Relaxed structures: Ge2Si

One point defect at a time was put into strained Ge2Si: Ge-on-Si antisite; Ge vacancy (next to 3 Ge and 1 Si). The perfect cell has 36 atoms. Its lattice was held, and the atoms relaxed.

Ge2Si (C2/m), under +0.5% of biaxial strain in the (001) plane ({311} on the underlying cubic axes), relaxed in PBEsol (GPAW):
{"group": "C2/m", "cell": {"a": 13.142, "b": 3.986, "c": 5.576, "beta": 114.88}, "sites": [["Ge", "4i", 0.0828, 0, 0.9501], ["Ge", "4i", 0.2481, 0.5, 0.6264], ["Si", "4i", 0.0807, 0.5, 0.7022]]}

A neutral Ge-on-Si antisite in Ge2Si (C2/m), under +0.5% of biaxial strain in the (001) plane ({311} on the underlying cubic axes), 36-atom cell, relaxed in PBEsol (GPAW):
36
Lattice="-8.0393 3.8152 0.0075 4.5773 7.6311 -0.0075 -4.5634 -1.3802 -10.0805" pbc="T T T"
Ge -2.848 5.385 -9.458
Ge -8.604 1.559 -9.423
Ge -9.76 5.381 -9.423
Ge -6.279 2.261 -8.998
Ge -7.435 6.085 -8.998
Ge -0.529 6.087 -9.004
Si -5.112 0.538 -7.765
Si -6.305 4.34 -7.772
Si -7.419 8.166 -7.765
Si -2.888 1.203 -7.356
Ge -4.043 5.024 -7.355
Si -5.199 8.844 -7.356
Ge -9.776 3.29 -6.117
Ge -2.863 3.268 -6.108
Ge -4.034 7.14 -6.108
Ge -7.45 3.993 -5.689
Ge -0.545 3.995 -5.696
Ge -1.702 7.819 -5.696
Ge -6.312 2.258 -4.377
Ge -7.465 6.068 -4.377
Ge -0.587 6.069 -4.386
Ge 1.739 6.773 -3.958
Ge -3.985 2.958 -3.946
Ge -5.14 6.776 -3.946
Si -2.828 1.226 -2.725
Si -3.979 5.043 -2.724
Si -5.136 8.858 -2.725
Si -0.605 1.899 -2.316
Si -1.76 5.714 -2.315
Si -2.913 9.53 -2.316
Ge -7.48 3.984 -1.083
Ge -0.603 3.983 -1.088
Ge -1.757 7.797 -1.088
Ge -5.154 4.688 -0.655
Ge 1.725 4.685 -0.667
Ge 0.571 8.502 -0.667

A neutral Ge vacancy (next to 3 Ge and 1 Si) in Ge2Si (C2/m), under +0.5% of biaxial strain in the (001) plane ({311} on the underlying cubic axes), 36-atom cell, spin-polarized, relaxed in PBEsol (GPAW):
35
Lattice="-8.0393 3.8152 0.0075 4.5773 7.6311 -0.0075 -4.5634 -1.3802 -10.0805" pbc="T T T"
Ge -8.589 1.498 -9.441
Ge -9.781 5.439 -9.441
Ge -0.769 6.014 -9.052
Ge -6.278 2.274 -9
Ge -7.428 6.074 -9
Si -5.157 0.496 -7.804
Si -6.208 4.369 -7.789
Si -7.479 8.175 -7.804
Si -3.957 5.05 -7.485
Si -2.907 1.182 -7.384
Si -5.226 8.851 -7.384
Ge -2.9 3.295 -6.172
Ge -4.05 7.096 -6.172
Ge -9.759 3.295 -6.135
Ge -7.412 4.005 -5.707
Ge -0.563 3.992 -5.714
Ge -1.718 7.812 -5.714
Ge -6.313 2.251 -4.382
Ge -7.469 6.073 -4.382
Ge -0.589 6.069 -4.384
Ge 1.762 6.78 -3.961
Ge -3.991 2.949 -3.938
Ge -5.149 6.78 -3.938
Si -2.82 1.207 -2.669
Si -3.986 5.041 -2.724
Si -5.141 8.878 -2.669
Si -0.588 1.911 -2.307
Si -1.755 5.716 -2.299
Si -2.893 9.53 -2.307
Ge -7.528 3.97 -1.051
Ge -0.544 4.022 -1.063
Ge -1.685 7.797 -1.063
Ge -5.179 4.68 -0.65
Ge 1.734 4.953 -0.52
Ge 0.727 8.284 -0.52
